Relaxed structures: Sc2PdAg

In Sc2PdAg, every Sc atom was replaced by Ti, Y or Au. Each began in the structure of Sc2PdAg, and the atoms and the lattice relaxed within its symmetry.

Sc2PdAg (Fm-3m), relaxed in PBEsol (VASP):
{"group": "Fm-3m", "cell": {"a": 6.647}, "sites": [["Ag", "4b", 0, 0, 0.5], ["Pd", "4a", 0, 0, 0], ["Sc", "8c", 0.25, 0.25, 0.25]]}

Sc2PdAg (Fm-3m), relaxed in AM05 (ABINIT):
{"group": "Fm-3m", "cell": {"a": 6.651}, "sites": [["Ag", "4b", 0, 0, 0.5], ["Pd", "4a", 0, 0, 0], ["Sc", "8c", 0.25, 0.25, 0.25]]}

Sc2PdAg (Fm-3m), relaxed in r2SCAN-L (VASP):
{"group": "Fm-3m", "cell": {"a": 6.726}, "sites": [["Ag", "4b", 0, 0, 0.5], ["Pd", "4a", 0, 0, 0], ["Sc", "8c", 0.25, 0.25, 0.25]]}

Sc2PdAg (Fm-3m), relaxed in HSE06 (VASP):
{"group": "Fm-3m", "cell": {"a": 6.731}, "sites": [["Ag", "4b", 0, 0, 0.5], ["Pd", "4a", 0, 0, 0], ["Sc", "8c", 0.25, 0.25, 0.25]]}

Sc2PdAg (Fm-3m), relaxed in HSEsol (VASP):
{"group": "Fm-3m", "cell": {"a": 6.661}, "sites": [["Ag", "4b", 0, 0, 0.5], ["Pd", "4a", 0, 0, 0], ["Sc", "8c", 0.25, 0.25, 0.25]]}

Sc2PdAg (Fm-3m), relaxed in WC (SIESTA):
{"group": "Fm-3m", "cell": {"a": 6.647}, "sites": [["Ag", "4b", 0, 0, 0.5], ["Pd", "4a", 0, 0, 0], ["Sc", "8c", 0.25, 0.25, 0.25]]}

Ti2PdAg (Fm-3m), spin-polarized, unstable to distortion according to a learned potential, relaxed in PBEsol (VASP):
{"group": "Fm-3m", "cell": {"a": 6.35}, "sites": [["Ag", "4b", 0, 0, 0.5], ["Pd", "4a", 0, 0, 0], ["Ti", "8c", 0.25, 0.25, 0.25]]}

Ti2PdAg (Fm-3m), spin-polarized, unstable to distortion according to a learned potential, relaxed in AM05 (ABINIT):
{"group": "Fm-3m", "cell": {"a": 6.356}, "sites": [["Ag", "4b", 0, 0, 0.5], ["Pd", "4a", 0, 0, 0], ["Ti", "8c", 0.25, 0.25, 0.25]]}

Ti2PdAg (Fm-3m), spin-polarized, unstable to distortion according to a learned potential, relaxed in r2SCAN-L (VASP):
{"group": "Fm-3m", "cell": {"a": 6.464}, "sites": [["Ag", "4b", 0, 0, 0.5], ["Pd", "4a", 0, 0, 0], ["Ti", "8c", 0.25, 0.25, 0.25]]}

Y2PdAg (Fm-3m), relaxed in PBEsol (VASP):
{"group": "Fm-3m", "cell": {"a": 7.041}, "sites": [["Ag", "4b", 0, 0, 0.5], ["Pd", "4a", 0, 0, 0], ["Y", "8c", 0.25, 0.25, 0.25]]}

Y2PdAg (Fm-3m), relaxed in AM05 (ABINIT):
{"group": "Fm-3m", "cell": {"a": 7.054}, "sites": [["Ag", "4b", 0, 0, 0.5], ["Pd", "4a", 0, 0, 0], ["Y", "8c", 0.25, 0.25, 0.25]]}

Y2PdAg (Fm-3m), relaxed in r2SCAN-L (VASP):
{"group": "Fm-3m", "cell": {"a": 7.136}, "sites": [["Ag", "4b", 0, 0, 0.5], ["Pd", "4a", 0, 0, 0], ["Y", "8c", 0.25, 0.25, 0.25]]}

Y2PdAg (Fm-3m), relaxed in HSE06 (VASP):
{"group": "Fm-3m", "cell": {"a": 7.135}, "sites": [["Ag", "4b", 0, 0, 0.5], ["Pd", "4a", 0, 0, 0], ["Y", "8c", 0.25, 0.25, 0.25]]}

Y2PdAg (Fm-3m), relaxed in HSEsol (VASP):
{"group": "Fm-3m", "cell": {"a": 7.055}, "sites": [["Ag", "4b", 0, 0, 0.5], ["Pd", "4a", 0, 0, 0], ["Y", "8c", 0.25, 0.25, 0.25]]}

Y2PdAg (Fm-3m), relaxed in WC (SIESTA):
{"group": "Fm-3m", "cell": {"a": 7.042}, "sites": [["Ag", "4b", 0, 0, 0.5], ["Pd", "4a", 0, 0, 0], ["Y", "8c", 0.25, 0.25, 0.25]]}

Au2PdAg (Fm-3m), unstable to distortion according to a learned potential, relaxed in r2SCAN (VASP):
{"group": "Fm-3m", "cell": {"a": 6.468}, "sites": [["Ag", "4b", 0, 0, 0.5], ["Au", "8c", 0.25, 0.25, 0.25], ["Pd", "4a", 0, 0, 0]]}

Au2PdAg (Fm-3m), unstable to distortion according to a learned potential, relaxed in PBEsol (VASP):
{"group": "Fm-3m", "cell": {"a": 6.391}, "sites": [["Ag", "4b", 0, 0, 0.5], ["Au", "8c", 0.25, 0.25, 0.25], ["Pd", "4a", 0, 0, 0]]}

Au2PdAg (Fm-3m), unstable to distortion according to a learned potential, relaxed in AM05 (ABINIT):
{"group": "Fm-3m", "cell": {"a": 6.392}, "sites": [["Ag", "4b", 0, 0, 0.5], ["Au", "8c", 0.25, 0.25, 0.25], ["Pd", "4a", 0, 0, 0]]}

Au2PdAg (Fm-3m), unstable to distortion according to a learned potential, relaxed in r2SCAN-L (VASP):
{"group": "Fm-3m", "cell": {"a": 6.521}, "sites": [["Ag", "4b", 0, 0, 0.5], ["Au", "8c", 0.25, 0.25, 0.25], ["Pd", "4a", 0, 0, 0]]}

Y2PdAg (Fm-3m), held on the lattice of Sc2PdAg, relaxed in r2SCAN (VASP):
{"group": "Fm-3m", "cell": {"a": 6.712}, "sites": [["Ag", "4b", 0, 0, 0.5], ["Pd", "4a", 0, 0, 0], ["Y", "8c", 0.25, 0.25, 0.25]]}

Y2PdAg (Fm-3m), held on the lattice of Sc2PdAg, relaxed in PBEsol (VASP):
{"group": "Fm-3m", "cell": {"a": 6.647}, "sites": [["Ag", "4b", 0, 0, 0.5], ["Pd", "4a", 0, 0, 0], ["Y", "8c", 0.25, 0.25, 0.25]]}

Y2PdAg (Fm-3m), held on the lattice of Sc2PdAg, relaxed in AM05 (ABINIT):
{"group": "Fm-3m", "cell": {"a": 6.651}, "sites": [["Ag", "4b", 0, 0, 0.5], ["Pd", "4a", 0, 0, 0], ["Y", "8c", 0.25, 0.25, 0.25]]}

Y2PdAg (Fm-3m), held on the lattice of Sc2PdAg, relaxed in r2SCAN-L (VASP):
{"group": "Fm-3m", "cell": {"a": 6.726}, "sites": [["Ag", "4b", 0, 0, 0.5], ["Pd", "4a", 0, 0, 0], ["Y", "8c", 0.25, 0.25, 0.25]]}
